Crystal record: CaYS2 (P63/mmc)

The starting structure is a calculated one from the Alexandria database (agm005663781).

Method
r2SCAN: meta-GGA DFT (our DFT code), gave the structure
PBEsol: plane-wave DFT (our DFT code), relaxed for itself
SevenNet-0: machine-learned potential, relaxed for itself

Computing times, on virtual CPUs of a shared Intel Xeon server
Method | k-points | One run
r2SCAN (our DFT code) | 12×12×3 | 49 s on 1 CPU
r2SCAN (VASP) | 12×12×3 | not given
PBEsol (our DFT code) | 12×12×3 | 28 s on 1 CPU
r2SCAN+D3(BJ)-ATM (our DFT code) | 12×12×3 | 48 s on 1 CPU
HSE06 (our DFT code) | 11×11×3 | 57 s on 8 CPUs
SevenNet-0 | n/a | under 1 s on 1 CPU
One run is the wall time to compute the 8-atom cell from scratch, at fixed geometry with those k-points, plus any analysis of its bands, orbitals and charges, which differs between methods.

The formation energy's elemental references include the S8 molecule. The density of states is a broadened average over interpolated bands, and can be 20% or more from the value at the Fermi level itself.

Structure
The crystal is hexagonal (P63/mmc). Its primitive cell in POSCAR format:
CaYS2
1.0
3.9067 0 0
-1.9533 3.3833 0
0 0 13.3658
S Ca Y
4 2 2
Direct
0.3333 0.6667 0.6198
0.6667 0.3333 0.3802
0.6667 0.3333 0.1198
0.3333 0.6667 0.8802
0.3333 0.6667 0.25
0.6667 0.3333 0.75
0 0 0
0 0 0.5

Properties
Formation energy (eV/atom): r2SCAN gives −2.321, PBEsol gives −2.134, SevenNet-0 gives −2.010
Volume per atom (Å³): r2SCAN gives 22.08, PBEsol gives 21.29, SevenNet-0 gives 22.67
Bulk modulus (GPa): PBEsol gives 78, SevenNet-0 gives 69
Density of states at E_F (states/eV per atom): r2SCAN gives 0.34, PBEsol gives 0.33
Shear modulus (GPa): PBEsol gives 47, SevenNet-0 gives 32
Debye temperature from elasticity (K): PBEsol gives 422, SevenNet-0 gives 353
Highest phonon at Γ (cm⁻¹): PBEsol gives 299, SevenNet-0 gives 277

It has no band gap in r2SCAN, and the states at the Fermi level are mainly Y d. It has none in HSE06 either.

Stability
At 0 K, PBEsol finds no imaginary vibration at the zone centre.